Relaxed structures: InGa2Al3Te6

In a sheet of InGa2Al3Te6, one Ga atom in 6 was replaced by Zn or Cd. All runs used one cell of 36 atoms, in which the atoms and the in-plane lattice relaxed.

Zn substituting for Ga in a sheet of InGa2Al3Te6, 1 in 6, spin-polarized, relaxed in PBE:
36
Lattice="-12.5539 0 0 6.2769 -10.872 0 0 0 18.1435" pbc="T T F"
Te -4.074 -9.588 6.486
Te -6.267 -6.173 6.486
Te -2.213 -5.982 6.486
Te 2.216 -5.966 6.506
Te 0.002 -2.56 6.506
Te -8.495 -2.346 6.506
Te -0.042 -9.775 6.562
Te 4.109 -9.572 6.562
Te -4.068 -2.397 6.562
Zn -4.185 0 7.678
Ga -2.122 -10.866 7.821
Ga -8.349 -7.226 7.821
Ga -4.185 -7.248 7.824
In -0.006 -7.228 7.807
Ga -2.083 -3.653 7.821
In -6.292 -3.64 7.807
Ga 2.092 -3.624 7.833
In -12.533 -0.005 7.807
Al -4.185 0 10.222
Al -8.358 -7.225 10.338
Al -4.185 -7.248 10.344
Al -2.078 -3.645 10.338
Al 2.092 -3.624 10.348
Al -8.395 -0.001 10.338
Al -0.006 -7.224 10.465
Al -6.295 -3.641 10.465
Al -12.531 -0.007 10.465
Te 0.007 -9.699 11.55
Te 4.151 -9.652 11.55
Te -4.157 -9.639 11.647
Te -6.269 -6.076 11.647
Te -2.128 -6.028 11.647
Te 2.124 -6.021 11.63
Te 0 -2.453 11.63
Te -8.401 -2.398 11.63
Te -4.158 -2.393 11.55

Zn substituting for Ga in a sheet of InGa2Al3Te6, 1 in 6, spin-polarized, relaxed in r2SCAN:
36
Lattice="-12.4563 0 0 6.2282 -10.7875 0 0 0 18.1435" pbc="T T F"
Te -4.047 -9.517 6.513
Te -6.218 -6.121 6.513
Te -2.191 -5.938 6.513
Te 2.198 -5.921 6.528
Te 0.001 -2.539 6.528
Te -8.427 -2.327 6.528
Te -0.04 -9.699 6.591
Te 4.077 -9.499 6.591
Te -4.036 -2.377 6.591
Zn -4.152 0 7.671
Ga -2.109 -10.783 7.828
Ga -8.284 -7.165 7.828
Ga -4.152 -7.192 7.827
In -0.003 -7.169 7.824
In -6.246 -3.61 7.824
Ga -2.063 -3.626 7.828
Ga 2.076 -3.596 7.833
In -12.435 -0.008 7.824
Al -4.152 0 10.243
Al -8.294 -7.163 10.321
Al -4.152 -7.192 10.328
Al -2.057 -3.619 10.321
Al 2.076 -3.596 10.33
Al -8.334 -0.006 10.321
Al -0.002 -7.164 10.456
Al -6.251 -3.612 10.456
Al -12.431 -0.012 10.456
Te 0.007 -9.626 11.527
Te 4.117 -9.576 11.527
Te -4.124 -2.373 11.527
Te -4.124 -9.565 11.621
Te -6.221 -6.029 11.621
Te -2.111 -5.981 11.621
Te 2.11 -5.972 11.609
Te -8.34 -2.378 11.609
Te 0.001 -2.437 11.609

Cd substituting for Ga in a sheet of InGa2Al3Te6, 1 in 6, spin-polarized, relaxed in PBE:
36
Lattice="-12.5942 0 0 6.2971 -10.9069 0 0 0 18.1435" pbc="T T F"
Te -0.138 -9.76 6.449
Te 4.211 -9.543 6.449
Te -4.073 -2.511 6.449
Te -4.109 -9.626 6.502
Te -6.282 -6.171 6.502
Te -2.204 -6.017 6.502
Te 2.227 -5.991 6.523
Te -0.005 -2.569 6.523
Te -8.519 -2.347 6.523
Cd -4.198 0 7.715
Ga -2.13 -10.879 7.81
In 6.293 -10.901 7.803
Ga -8.357 -7.258 7.81
Ga -4.198 -7.271 7.819
In -0.002 -7.278 7.803
Ga -2.107 -3.676 7.81
In -6.29 -3.634 7.803
Ga 2.099 -3.636 7.831
Al -2.119 -10.904 10.33
Al -8.384 -7.256 10.33
Al -4.198 -7.271 10.338
Al -2.092 -3.654 10.33
Al 2.099 -3.636 10.343
Al -4.198 0 10.42
Al 0.003 -7.259 10.461
Al -6.309 -3.639 10.461
Al -12.585 -0.009 10.461
Te -4.175 -9.676 11.628
Te -0.024 -9.717 11.617
Te 4.191 -9.663 11.617
Te -6.292 -6.089 11.628
Te -2.127 -6.049 11.628
Te 2.136 -6.043 11.617
Te -0.004 -2.464 11.617
Te -8.428 -2.4 11.617
Te -4.167 -2.434 11.617

Cd substituting for Ga in a sheet of InGa2Al3Te6, 1 in 6, spin-polarized, relaxed in r2SCAN:
36
Lattice="-12.4991 0 0 6.2495 -10.8245 0 0 0 18.1435" pbc="T T F"
Te -0.135 -9.687 6.48
Te -4.081 -9.554 6.527
Te 4.178 -9.472 6.48
Te -6.233 -6.122 6.527
Te -2.185 -5.974 6.527
Te 2.21 -5.947 6.548
Te -4.043 -2.49 6.48
Te -0.005 -2.548 6.548
Te -8.454 -2.329 6.548
Cd -4.166 0 7.734
Ga -2.117 -10.797 7.814
In 6.245 -10.82 7.816
Ga -8.292 -7.201 7.814
Ga -4.166 -7.216 7.822
In -0.002 -7.222 7.816
Ga -2.09 -3.651 7.814
In -6.244 -3.607 7.816
Ga 2.083 -3.608 7.833
Al -8.32 -7.196 10.312
Al -4.166 -7.216 10.32
Al -2.072 -3.629 10.312
Al 2.083 -3.608 10.325
Al -8.357 0.001 10.312
Al -4.166 0 10.444
Al 0.004 -7.201 10.451
Al -6.265 -3.613 10.451
Al -12.487 -0.011 10.451
Te -4.143 -9.602 11.602
Te -0.029 -9.643 11.594
Te 4.163 -9.587 11.594
Te -6.244 -6.044 11.602
Te -2.112 -6.004 11.602
Te 2.121 -5.996 11.591
Te -8.367 -2.382 11.591
Te -4.134 -2.42 11.594
Te -0.003 -2.447 11.591
